Relaxed structures: MoSTe

A uniaxial stress strained a sheet of MoSTe along a shortest lattice vector. Positive strain is tensile. The atoms and the rest of the lattice relaxed, so that the only stress is the imposed one.

A sheet of MoSTe, -2% uniaxial strain along a shortest lattice vector, relaxed in PBE (Quantum ESPRESSO):
3
Lattice="3.3028 0 0 -1.6514 2.9319 0 0 0 16.38" pbc="T T F"
Te 1.651 0.98 6.485
Mo 1.651 2.925 8.412
S 1.651 0.981 9.888

A sheet of MoSTe, -1% uniaxial strain along a shortest lattice vector, relaxed in PBE (Quantum ESPRESSO):
3
Lattice="3.3365 0 0 -1.6682 2.9252 0 0 0 16.38" pbc="T T F"
Te 1.668 0.977 6.49
Mo 1.668 2.922 8.411
S 1.668 0.977 9.884

A sheet of MoSTe, +1% uniaxial strain along a shortest lattice vector, relaxed in PBE (Quantum ESPRESSO):
3
Lattice="3.4039 0 0 -1.7019 2.9125 0 0 0 16.38" pbc="T T F"
Te 1.702 0.969 6.501
Mo 0 0.003 8.41
S 1.702 0.969 9.874

A sheet of MoSTe, +2% uniaxial strain along a shortest lattice vector, relaxed in PBE (Quantum ESPRESSO):
3
Lattice="3.4376 0 0 -1.7188 2.9055 0 0 0 16.38" pbc="T T F"
Te 1.719 0.965 6.506
Mo 0 0.007 8.41
S 1.719 0.965 9.87

A sheet of MoSTe, +2% uniaxial strain along a shortest lattice vector, other dimensions held, relaxed in PBE (Quantum ESPRESSO):
3
Lattice="3.4376 0 0 -1.7188 2.9187 0 0 0 16.38" pbc="T T F"
Te 1.719 0.97 6.509
Mo 0 0.005 8.409
S 1.719 0.97 9.867
